Relaxed structures: Mo3ReTe8

The amount of Sb in Mo3ReTe8 was varied, by putting it in place of one Te atom (site 4 of 4) in cells of 48, 24 and 12 atoms. In each cell the atoms and the lattice relaxed.

Mo3ReTe8 (Pmm2), relaxed in rVV10:
{"group": "Pmm2", "cell": {"a": 3.553, "b": 14.327, "c": 6.251}, "sites": [["Mo", "1a", 0, 0, 0.6637], ["Mo", "1c", 0.5, 0, 0.1668], ["Mo", "1d", 0.5, 0.5, 0.7912], ["Re", "1b", 0, 0.5, 0.3782], ["Te", "2g", 0, 0.1285, 0.3325], ["Te", "2g", 0, 0.3613, 0.6697], ["Te", "2h", 0.5, 0.1272, 0.8339], ["Te", "2h", 0.5, 0.3841, 0.1638]]}

Sb substituting for Te (site 4 of 4) in Mo3ReTe8 (Pmm2), 3.12% Sb, relaxed in r2SCAN+rVV10:
48
Lattice="7.0853 -0.0009 6.1405 -7.0853 -0.0009 6.1405 0 -14.0439 0.002" pbc="T T T"
Te 0 -8.911 1.96
Te 0 -5.131 1.962
Mo 0 -0.007 2.058
Re 0 -7.022 3.822
Re -3.422 -7.021 3.968
Re 3.422 -7.021 3.968
Te -3.533 -12.254 4.096
Te 0 -12.259 4.104
Te 3.533 -12.254 4.096
Te -3.552 -1.795 4.099
Te 0 -1.798 4.104
Te 3.552 -1.795 4.099
Mo -5.318 -14.037 5.111
Mo 5.318 -14.037 5.111
Te -5.245 -8.704 5.053
Te 5.245 -8.704 5.053
Te -5.241 -5.326 5.056
Te 5.241 -5.326 5.056
Mo -1.771 -0.005 5.122
Mo 1.771 -0.005 5.122
Te -1.682 -8.68 5.171
Te 1.682 -8.68 5.171
Te -1.681 -5.36 5.17
Te 1.681 -5.36 5.17
Te -5.324 -1.788 7.142
Te 5.324 -1.788 7.142
Te -5.319 -12.262 7.165
Te -1.779 -12.261 7.171
Te 1.779 -12.261 7.171
Te 5.319 -12.262 7.165
Mo -5.343 -7.022 7.207
Mo 5.343 -7.022 7.207
Te -1.767 -1.788 7.186
Te 1.767 -1.788 7.186
Mo -1.818 -7.018 7.406
Mo 1.818 -7.018 7.406
Mo 0 -14.039 8.207
Te -3.609 -8.884 8.196
Te 0 -8.853 8.248
Te 3.609 -8.884 8.196
Te -3.612 -5.156 8.198
Te 0 -5.173 8.247
Te 3.612 -5.156 8.198
Mo -3.554 -0.006 8.193
Mo 3.554 -0.006 8.193
Te 0 -12.255 10.239
Re 0 -7.011 10.177
Sb 0 -1.856 10.239

Sb substituting for Te (site 4 of 4) in Mo3ReTe8 (Pmm2), 3.12% Sb, relaxed in rVV10:
48
Lattice="7.1907 -0.0007 6.2353 -7.1907 -0.0007 6.2353 0 -14.1303 0.0017" pbc="T T T"
Te 0 -9.011 1.998
Te 0 -5.12 2
Mo 0 -0.006 2.092
Re 0 -7.066 3.872
Re -3.48 -7.065 4.003
Re 3.48 -7.065 4.003
Te -3.588 -12.306 4.162
Te 0 -12.31 4.169
Te 3.588 -12.306 4.162
Te -3.606 -1.827 4.165
Te 0 -1.828 4.169
Te 3.606 -1.827 4.165
Te -5.325 -8.771 5.144
Te 5.325 -8.771 5.144
Te -5.322 -5.348 5.147
Te 5.322 -5.348 5.147
Mo -5.399 -14.124 5.189
Mo 5.399 -14.124 5.189
Te -1.719 -8.757 5.243
Te 1.719 -8.757 5.243
Te -1.717 -5.37 5.242
Te 1.717 -5.37 5.242
Mo -1.798 -0.002 5.201
Mo 1.798 -0.002 5.201
Te -5.397 -12.318 7.277
Te -1.805 -12.316 7.283
Te 1.805 -12.316 7.283
Te 5.397 -12.318 7.277
Te -5.403 -1.817 7.254
Te -1.793 -1.817 7.296
Te 1.793 -1.817 7.296
Te 5.403 -1.817 7.254
Mo -5.431 -7.066 7.355
Mo 5.431 -7.066 7.355
Mo -1.84 -7.062 7.517
Mo 1.84 -7.062 7.517
Mo 0 -14.125 8.338
Te -3.652 -8.974 8.309
Te 3.652 -8.974 8.309
Te -3.656 -5.154 8.31
Te 3.656 -5.154 8.31
Mo -3.606 -0.004 8.323
Mo 3.606 -0.004 8.323
Te 0 -8.94 8.369
Te 0 -5.174 8.368
Re 0 -7.056 10.319
Te 0 -12.306 10.402
Sb 0 -1.895 10.399

Sb substituting for Te (site 4 of 4) in Mo3ReTe8 (Pmm2), 6.25% Sb, relaxed in r2SCAN+rVV10:
24
Lattice="7.1344 0 0 -3.5672 0.0018 -6.1284 0 13.8476 -0.0042" pbc="T T T"
Te -1.79 1.765 -5.101
Te 1.79 1.765 -5.101
Te -1.78 12.053 -5.112
Te 1.78 12.053 -5.112
Mo -1.772 6.942 -5.007
Mo 1.772 6.942 -5.007
Te 0 5.106 -4.08
Te 3.567 5.121 -4.083
Te 0 8.791 -4.082
Te 3.567 8.767 -4.083
Mo 0 13.835 -4.086
Mo 3.567 13.823 -4.086
Re 3.567 6.944 -2.128
Re 0 6.952 -2.147
Te 0 1.754 -2.036
Te 3.567 1.77 -2.044
Sb 0 11.999 -2.042
Te 3.567 12.046 -2.038
Te 1.779 5.247 -1.043
Te 5.356 5.247 -1.043
Te 1.78 8.651 -1.041
Te 5.354 8.651 -1.041
Mo 1.785 13.834 -1.029
Mo 5.35 13.834 -1.029

Sb substituting for Te (site 4 of 4) in Mo3ReTe8 (Pmm2), 6.25% Sb, relaxed in rVV10:
24
Lattice="7.2364 0 0 -3.6182 0.0013 -6.2318 0 13.9719 -0.0031" pbc="T T T"
Te -1.814 1.8 -5.183
Te 1.814 1.8 -5.183
Te -1.805 12.155 -5.19
Te 1.805 12.155 -5.19
Mo -1.823 6.998 -5.078
Mo 1.823 6.998 -5.078
Te 0 5.135 -4.154
Te 3.618 5.11 -4.169
Te 0 8.872 -4.155
Te 3.618 8.888 -4.17
Mo 0 13.966 -4.141
Mo 3.618 13.953 -4.145
Re 0 7.006 -2.18
Re 3.618 7.001 -2.221
Te 0 1.796 -2.064
Te 3.618 1.807 -2.071
Sb 0 12.091 -2.07
Te 3.618 12.145 -2.064
Te 1.816 5.279 -1.06
Te 5.42 5.279 -1.06
Te 1.817 8.731 -1.058
Te 5.42 8.731 -1.058
Mo 1.807 13.964 -1.042
Mo 5.43 13.964 -1.042

Sb substituting for Te (site 4 of 4) in Mo3ReTe8 (Pmm2), 12.5% Sb, relaxed in r2SCAN+rVV10:
12
Lattice="3.5852 0 0 0 -0.0055 6.1135 0 -13.6395 0.0127" pbc="T T T"
Te 1.793 -11.919 1.043
Te 1.793 -1.812 1.019
Mo 1.793 -6.765 1.095
Te 0 -8.578 2.046
Te 0 -4.949 2.058
Mo 0 -0.06 2.056
Re 0 -6.77 4.022
Te 0 -11.915 4.095
Sb 0 -1.879 4.088
Te 1.793 -8.477 5.074
Te 1.793 -5.049 5.073
Mo 1.793 -0.057 5.076

Sb substituting for Te (site 4 of 4) in Mo3ReTe8 (Pmm2), 12.5% Sb, relaxed in rVV10:
12
Lattice="3.6337 0 0 0 -0.0045 6.2098 0 -13.8298 0.0105" pbc="T T T"
Te 1.817 -1.819 1.037
Te 1.817 -12.065 1.055
Mo 1.817 -6.878 1.134
Te 0 -8.742 2.07
Te 0 -5.013 2.078
Mo 0 -0.039 2.107
Re 0 -6.882 4.055
Te 0 -12.042 4.16
Sb 0 -1.91 4.156
Mo 1.817 -0.034 5.144
Te 1.817 -8.614 5.158
Te 1.817 -5.137 5.157
